SnGe2Pb5 (R3m)

This crystal was derived from SnGe2Si5 (R3m; itself made from Si by substitution) by replacing Si by Pb.

The geometry is from r2SCAN (our DFT code, 500 eV cutoff) under symmetry constraints. Values from PBEsol (our DFT code), the machine-learned potential SevenNet-l3i5 and MS2 (VASP) follow a separate relaxation.

Computing times, on virtual CPUs of a shared Intel Xeon server
Method | k-points | One run
r2SCAN (our DFT code) | 9×9×9 | 3.9 min on 4 CPUs
r2SCAN (VASP) | 9×9×9 | not given
PBEsol (our DFT code) | 9×9×9 | 4.6 min on 2 CPUs
SCAN+rVV10 (VASP) | 9×9×9 | not given
MS2 (VASP) | 9×9×9 | not given
HISS (our DFT code) | 5×5×5 | 2.9 min on 6 CPUs
HSE06 (our DFT code) | 9×9×9 | 4.9 min on 16 CPUs
SevenNet-l3i5 | n/a | under 1 s on 1 CPU
One run is the wall time to compute the 8-atom cell from scratch, at fixed geometry with those k-points, plus any analysis of its bands, orbitals and charges, which differs between methods.

A machine-learned potential finds that this structure, once disturbed, distorts and gains at least 85 meV per atom. The density of states is a broadened average over interpolated bands, and can be 20% or more from the value at the Fermi level itself.

{"space_group": "R3m (No. 160, hexagonal axes)", "abc_angstrom": [4.65, 4.65, 46.206], "angles": [90, 90, 120], "sites": [["Pb", "3a", 0, 0, 0.9441], ["Pb", "3a", 0, 0, 0.8788], ["Pb", "3a", 0, 0, 0.4327], ["Pb", "3a", 0, 0, 0.126], ["Pb", "3a", 0, 0, 0.3676], ["Ge", "3a", 0, 0, 0.6292], ["Ge", "3a", 0, 0, 0.6825], ["Sn", "3a", 0, 0, 0.1889]]}

Property | r2SCAN | PBEsol | SevenNet-l3i5 | MS2
Formation energy (eV/atom) | 0.188 | 0.269 | 0.187 | n/a
Volume per atom (Å³) | 36.06 | 35.55 | 37.42 | 35.24
Density of states at E_F (states/eV per atom) | 0.21 | 0.25 | n/a | 0.22

It has no band gap in r2SCAN, and the states at the Fermi level are mainly Pb p and Ge p. It has none in HSE06 either.

At 0 K, SevenNet-l3i5 finds it unstable, with imaginary vibration in a supercell of 32 atoms (down to 29i cm⁻¹). In r2SCAN it is unstable against its elements.